Magnetic moments of CsLi7Fe2O6 (C2/m)

The starting structure is that of RbNa7Co2O6 (C2/m), with Co replaced by Fe, Rb replaced by Cs, and Na replaced by Li.

VASP relaxed the atoms and the lattice in PBE+U, with PBE PAW potentials (Li_sv, O, Fe_pv, Cs_sv), a 520 eV cutoff, Gaussian smearing of 0.05 eV, U = 5.3 eV on Fe d and 7×7×2 k-points along the computed cell's own vectors. r2SCAN was run once at that geometry, with no U, from the same starting spins. The spins are collinear and spin–orbit coupling is left out, so no moment has an orbital part. An atom's moment is the part within a sphere round it, so the atoms' moments needn't add up to the cell's. In a test, such moments on V to Ni lay typically 0.2 to 0.4 μB from measured ordered moments. In a test, a search of spin orders like the one below ended with antiparallel spins for three in four known antiferromagnets, and with parallel ones for seven in eight ferromagnets.

Computing times, on virtual CPUs of a shared server
Method | k-points | Work | Runs | Total CPU time
PBE+U (VASP) | 7×7×2 | 1 cell of 16 atoms, relaxed | 7 | 2 h
r2SCAN (VASP) | 7×7×2 | 1 cell of 16 atoms, fixed geometry | 1 | 74 min
A total includes any relaxation, mostly from another method's geometry, and further runs for band edges, spin states, other properties or references, whose cells and meshes can differ.

A machine-learned potential finds that the relaxed structure, once disturbed, distorts and gains about 6 meV per atom or more. The atoms moved far, or the cell changed much in shape, as it relaxed. So its bonds may not be those of the starting structure. The PBE+U formation energy is against the pure elements, each relaxed by the same method but with no U on Fe. It includes the fitted corrections of Wang et al. (2021) that the Materials Project uses: −0.687 eV for each O and −2.256 eV for each Fe. In a test on known compounds, such values lay typically 0.05 eV per atom from measured enthalpies, and over 0.18 in one case of ten. It doesn't show whether the crystal is stable against other compounds.

The crystal is monoclinic (C2/m). Its 16-atom cell in JSON:
{"lattice_angstrom": [[4.999, -1.8268, 0.0474], [4.999, 1.8268, 0.0474], [-0.1797, 0.0, 11.7752]], "species": ["Li", "Li", "Li", "Li", "Li", "Li", "Li", "O", "O", "O", "O", "O", "O", "Fe", "Fe", "Cs"], "fractional": [[0.1785, 0.1785, 0.1951], [0.2489, 0.2489, 0.6798], [0.7579, 0.7579, 0.0696], [0.7511, 0.7511, 0.3202], [0.8215, 0.8215, 0.8049], [0.2421, 0.2421, 0.9304], [0.5, 0.5, 0.0], [0.3768, 0.3768, 0.8028], [0.3359, 0.3359, 0.0791], [0.6641, 0.6641, 0.9209], [0.3119, 0.3119, 0.3426], [0.6232, 0.6232, 0.1972], [0.6881, 0.6881, 0.6574], [0.4365, 0.4365, 0.2209], [0.5635, 0.5635, 0.7791], [0.0, 0.0, 0.5]]}

Spin moments in μB, in the same order of atoms:
PBE+U: 0.00 0.00 0.00 0.00 0.00 0.00 0.00 −0.06 0.09 −0.09 0.07 0.06 −0.07 3.65 −3.65 0.00
r2SCAN: 0.00 0.00 0.00 0.00 0.00 0.00 0.00 −0.11 0.14 −0.14 0.12 0.11 −0.12 3.50 −3.50 0.00

Net spin moment of the 16-atom cell: PBE+U gives 0.00 μB, r2SCAN gives 0.00 μB
Formation energy: PBE+U gives −1.866 eV/atom
Volume: PBE+U gives 13.44 Å³ per atom

In PBE+U the state given has antiparallel spins that cancel, and a gap at the computed k-points. Its spins started with sizes of 5 μB on Fe. The crystal was first relaxed from a start with parallel spins, and one other pattern of signs was then tried at that geometry. That lay 2 meV per atom of Fe below the first state, so it was relaxed in its turn and is the one given. The first had parallel spins, with a net moment of 8.00 μB for this cell. So small a difference leaves the true order open. The relaxation kept the symmetry of the atoms and their starting spins. Any distortions of under 0.02 Å were then averaged out.